Relaxed structures: TaRuN2

In TaRuN2, every Ru atom was replaced by Zr or Nb. Each began in the structure of TaRuN2, and the atoms and the lattice relaxed within its symmetry.

TaZrN2 (P-6), relaxed in PBE (Quantum ESPRESSO):
{"group": "P-6", "cell": {"a": 5.325, "c": 5.972}, "sites": [["N", "6l", 0.0055, 0.4087, 0.256], ["Ta", "1c", "1/3", "2/3", 0], ["Ta", "1d", "1/3", "2/3", 0.5], ["Ta", "1f", "2/3", "1/3", 0.5], ["Zr", "1e", "2/3", "1/3", 0], ["Zr", "2g", 0, 0, 0.2525]]}

TaZrN2 (P-6), held on the lattice of TaRuN2, relaxed in PBE (Quantum ESPRESSO):
{"group": "P-6", "cell": {"a": 5.168, "c": 5.766}, "sites": [["N", "6l", 0.0048, 0.4103, 0.255], ["Ta", "1c", "1/3", "2/3", 0], ["Ta", "1d", "1/3", "2/3", 0.5], ["Ta", "1f", "2/3", "1/3", 0.5], ["Zr", "1e", "2/3", "1/3", 0], ["Zr", "2g", 0, 0, 0.2522]]}
